Cd2Cr2MnO8 (Cm)

The starting structure is that of Mg2CoV2O8 (Cmce), with Co replaced by Mn, V replaced by Cr, and Mg replaced by Cd.

Method
VASP relaxed the atoms and the lattice in PBE+U, with PBE PAW potentials (O, Cr_pv, Mn_pv, Cd), a 520 eV cutoff, Gaussian smearing of 0.05 eV, U = 3.7 eV on Cr d, U = 3.9 eV on Mn d and 4×4×3 k-points along the computed cell's own vectors. r2SCAN was run once at that geometry, with no U, from the same starting spins. Its potential for Cr has the 3p shell in the core. The spins are collinear and spin–orbit coupling is left out, so no moment has an orbital part. An atom's moment is the part within a sphere round it, so the atoms' moments needn't add up to the cell's. In a test, such moments on V to Ni lay typically 0.2 to 0.4 μB from measured ordered moments. In a test, a search of spin orders like the one below ended with antiparallel spins for three in four known antiferromagnets, and with parallel ones for seven in eight ferromagnets.

Computing times, on virtual CPUs of a shared server
Method | k-points | Work | Runs | Total CPU time
PBE+U (VASP) | 4×4×3 | 1 cell of 26 atoms, relaxed | 23 | 24 h
r2SCAN (VASP) | 4×4×3 | 1 cell of 26 atoms, fixed geometry | 1 | 2.7 h
A total includes any relaxation, mostly from another method's geometry, and further runs for band edges, spin states, other properties or references, whose cells and meshes can differ.

The PBE+U formation energy is against the pure elements, each relaxed by the same method but with no U on Cr or Mn. It includes the fitted corrections of Wang et al. (2021) that the Materials Project uses: −0.687 eV for each O, −1.999 eV for each Cr and −1.668 eV for each Mn. In a test on known compounds, such values lay typically 0.05 eV per atom from measured enthalpies, and over 0.18 in one case of ten. It doesn't show whether the crystal is stable against other compounds.

Structure
The crystal is monoclinic (Cm). Its 26-atom cell in JSON:
{"lattice_angstrom": [[3.2555, -6.1757, -0.068], [3.2555, 6.1757, 0.068], [0.0, 0.0938, 8.6439]], "species": ["O", "O", "O", "O", "O", "O", "O", "O", "O", "O", "O", "O", "O", "O", "O", "O", "Cr", "Cr", "Cr", "Cr", "Mn", "Mn", "Cd", "Cd", "Cd", "Cd"], "fractional": [[0.8218, 0.5962, 0.4806], [0.6142, 0.8342, 0.5071], [0.1218, 0.3423, 0.9868], [0.3341, 0.1108, 0.0261], [0.1657, 0.3857, 0.5071], [0.4036, 0.1781, 0.4806], [0.889, 0.6657, 0.0261], [0.6575, 0.878, 0.9868], [0.2649, 0.7349, 0.7104], [0.7314, 0.2684, 0.2737], [0.2328, 0.7671, 0.2417], [0.7629, 0.2369, 0.7667], [0.0086, 0.9913, 0.7409], [0.9985, 0.0013, 0.2635], [0.5066, 0.4932, 0.245], [0.5011, 0.4987, 0.7472], [0.3859, 0.6139, 0.6149], [0.6158, 0.384, 0.3725], [0.1123, 0.8875, 0.1309], [0.8876, 0.1123, 0.8738], [0.9913, 0.0085, 0.5042], [0.4917, 0.5082, 0.9918], [0.8964, 0.6072, 0.7602], [0.6064, 0.8924, 0.2404], [0.1074, 0.3934, 0.2404], [0.3926, 0.1035, 0.7602]]}

Spin moments in μB, in the same order of atoms:
PBE+U: −0.05 −0.08 −0.05 −0.10 −0.08 −0.05 −0.10 −0.05 −0.03 −0.02 −0.01 −0.04 −0.03 −0.04 −0.04 −0.04 1.41 0.40 1.36 2.07 4.54 4.55 0.01 0.01 0.01 0.01
r2SCAN: −0.04 −0.05 −0.01 −0.07 −0.05 −0.04 −0.07 −0.02 0.00 0.00 0.02 −0.01 −0.01 −0.01 −0.02 0.00 1.33 0.48 1.25 1.89 4.38 4.40 0.01 0.01 0.01 0.01

Results
Property | Method and value
Net spin moment of the 26-atom cell | PBE+U gives 14.00 μB, r2SCAN gives 13.99 μB
Formation energy | PBE+U gives −1.675 eV/atom
Volume | PBE+U gives 13.37 Å³ per atom

In PBE+U the state given has parallel spins, and a gap at the computed k-points. Its spins started with sizes of 4 μB on Cr and 5 μB on Mn. The crystal was first relaxed from a start with parallel spins, and two other patterns of signs were then tried at that geometry. The first state was taken further. The nearest other had antiparallel spins that don't cancel, with a net moment of 12.00 μB for this cell, and lay 27 meV per atom of Cr or Mn above it. An order that wasn't tried may lie lower. While the symmetry was kept, the lowest of these states had partly filled d levels and no gap. So it was relaxed again with no symmetry, which lets the d orbitals fill otherwise. That lowered it by 4 meV per atom, and gave the structure and values here. The orders weren't compared again. Any distortions of under 0.02 Å were then averaged out. The crystal started in the space group Cmce and ended in Cm. That change may belong to this one state at 0 K, and need not be seen in a sample.